Crystal record: SeMoO6 (Cmmm)

SeMoO6 was built from WMoO6 (Cmmm; itself made from WO3 by substitution) by replacing W by Se.

How was it computed?
We optimised the atoms and lattice with plane-wave PBE, keeping the symmetry. For comparison we relaxed it with the machine-learned potential PET-MAD-S 1.6 and r2SCAN.

Computing times, on virtual CPUs of a shared Intel Xeon (Granite Rapids) server
Method | k-points | One run
PBE | 5×5×5 | 2.1 min on 2 CPUs
r2SCAN | 5×5×5 | 2.1 min on 1 CPU
PET-MAD-S 1.6 | n/a | under 1 s on 1 CPU
One run is the wall time to compute the 24-atom cell from scratch, at fixed geometry with those k-points, plus any analysis of its bands, orbitals and charges, which differs between methods.

A machine-learned potential finds that this structure, once disturbed, distorts and gains at least 29 meV per atom.

Where are the atoms?
data_SeMoO6
_symmetry_space_group_name_H-M 'Cmmm'
_symmetry_Int_Tables_number 65
_cell_length_a 7.178
_cell_length_b 12.319
_cell_length_c 7.379
_cell_angle_alpha 90
_cell_angle_beta 90
_cell_angle_gamma 90
loop_
_atom_site_label
_atom_site_fract_x
_atom_site_fract_y
_atom_site_fract_z
O1 0.3214 0.1001 0
O2 0 0.2069 0
O3 0 0.5 0.246
O4 0.25 0.25 0.256
O5 0.3089 0.1091 0.5
O6 0 0.1966 0.5
Mo1 0.25 0.25 0
Mo2 0 0.5 0.5
Se1 0 0.5 0
Se2 0.25 0.25 0.5

Mo has 6 O at 1.87 to 1.92 Å; Se has 6 O at 1.78 to 1.91 Å.

What is known of its stability?
At 0 K, PET-MAD-S 1.6 finds it unstable, with imaginary vibration at the zone centre (down to 187i cm⁻¹).

What does the calculation predict?
Property | Method and value
Band gap (eV) | PBE gives 0.00, r2SCAN gives 0.52
Formation energy (eV/atom) | PBE gives −0.960, r2SCAN gives −1.051
Volume per atom (Å³) | PBE gives 13.59, PET-MAD-S 1.6 gives 13.15, r2SCAN gives 13.13
Harmonic-mean electron mass (m_e) | r2SCAN gives 0.403

It has no band gap in PBE.